Relaxed structures: FeNbSe4

In a sheet of FeNbSe4, every Fe atom was replaced by Co or Ni. Each began in the structure of FeNbSe4, and the atoms and the in-plane lattice relaxed within its symmetry.

A sheet of FeNbSe4, relaxed in PBEsol (VASP):
6
Lattice="3.3619 0 0 0 5.5242 0 0 0 16.3713" pbc="T T F"
Se 1.681 1.015 6.483
Se 0 3.564 6.686
Nb 0 0.093 8.175
Fe 1.681 2.718 8.175
Se 0 3.564 9.665
Se 1.681 1.015 9.868

A sheet of CoNbSe4, spin-polarized, relaxed in PBEsol (VASP):
6
Lattice="3.4248 0 0 0 5.4986 0 0 0 16.3821" pbc="T T F"
Se 1.712 0.984 6.513
Se 0 3.549 6.694
Nb 0 0.077 8.191
Co 1.712 2.77 8.191
Se 0 3.549 9.688
Se 1.712 0.984 9.87

A sheet of NiNbSe4, unstable to distortion according to a learned potential, relaxed in PBEsol (VASP):
6
Lattice="3.4651 0 0 0 5.4478 0 0 0 16.3753" pbc="T T F"
Se 1.733 0.917 6.507
Se 0 3.545 6.62
Nb 0 0.038 8.188
Ni 1.733 2.84 8.188
Se 0 3.545 9.756
Se 1.733 0.917 9.868
